Relaxed structures: Ba2SrTi3O9

Biaxial strain was applied to Ba2SrTi3O9 in the (001) plane. Positive strain is tensile. Indices refer to the conventional cell of the ordered crystal (Amm2). On the cubic axes of the simpler crystal in which Sr and Ba aren't told apart, (001) is of the type {110}. The atoms and the rest of the lattice relaxed, so that the only stress is the imposed one.

Ba2SrTi3O9 (Amm2), -0.5% biaxial strain in the (001) plane, relaxed in PBEsol (VASP):
{"group": "Amm2", "cell": {"a": 3.915, "b": 5.579, "c": 16.894}, "sites": [["Ba", "2a", 0, 0, 0.3328], ["Ba", "2a", 0, 0, 0.9996], ["O", "2a", 0, 0, 0.1701], ["O", "2a", 0, 0, 0.5068], ["O", "2a", 0, 0, 0.8348], ["O", "4e", 0.5, 0.2455, 0.7521], ["O", "4e", 0.5, 0.247, 0.4207], ["O", "4e", 0.5, 0.2479, 0.5888], ["Sr", "2a", 0, 0, 0.6641], ["Ti", "2b", 0.5, 0, 0.1633], ["Ti", "2b", 0.5, 0, 0.4976], ["Ti", "2b", 0.5, 0, 0.8278]]}

Ba2SrTi3O9 (Amm2), -1% biaxial strain in the (001) plane, relaxed in PBEsol (VASP):
{"group": "Amm2", "cell": {"a": 3.896, "b": 5.551, "c": 16.946}, "sites": [["Ba", "2a", 0, 0, 0.3328], ["Ba", "2a", 0, 0, 0.9997], ["O", "2a", 0, 0, 0.1702], ["O", "2a", 0, 0, 0.5068], ["O", "2a", 0, 0, 0.8352], ["O", "4e", 0.5, 0.2455, 0.752], ["O", "4e", 0.5, 0.2472, 0.4206], ["O", "4e", 0.5, 0.2477, 0.5888], ["Sr", "2a", 0, 0, 0.6641], ["Ti", "2b", 0.5, 0, 0.1633], ["Ti", "2b", 0.5, 0, 0.4975], ["Ti", "2b", 0.5, 0, 0.8278]]}

Ba2SrTi3O9 (Amm2), -1.5% biaxial strain in the (001) plane, relaxed in PBEsol (VASP):
{"group": "Amm2", "cell": {"a": 3.876, "b": 5.523, "c": 17.001}, "sites": [["Ba", "2a", 0, 0, 0.3327], ["Ba", "2a", 0, 0, 0.9997], ["O", "2a", 0, 0, 0.1704], ["O", "2a", 0, 0, 0.5069], ["O", "2a", 0, 0, 0.8355], ["O", "4e", 0.5, 0.2455, 0.7519], ["O", "4e", 0.5, 0.2473, 0.4205], ["O", "4e", 0.5, 0.2475, 0.5888], ["Sr", "2a", 0, 0, 0.664], ["Ti", "2b", 0.5, 0, 0.1633], ["Ti", "2b", 0.5, 0, 0.4974], ["Ti", "2b", 0.5, 0, 0.8278]]}

Ba2SrTi3O9 (Amm2), -1.5% biaxial strain in the (001) plane, other dimensions held, relaxed in PBEsol (VASP):
{"group": "Amm2", "cell": {"a": 3.876, "b": 5.523, "c": 16.842}, "sites": [["Ba", "2a", 0, 0, 0.0001], ["Ba", "2a", 0, 0, 0.3332], ["O", "2a", 0, 0, 0.1699], ["O", "2a", 0, 0, 0.5064], ["O", "2a", 0, 0, 0.8346], ["O", "4e", 0.5, 0.2458, 0.7514], ["O", "4e", 0.5, 0.247, 0.5882], ["O", "4e", 0.5, 0.248, 0.42], ["Sr", "2a", 0, 0, 0.6651], ["Ti", "2b", 0.5, 0, 0.1642], ["Ti", "2b", 0.5, 0, 0.4986], ["Ti", "2b", 0.5, 0, 0.829]]}
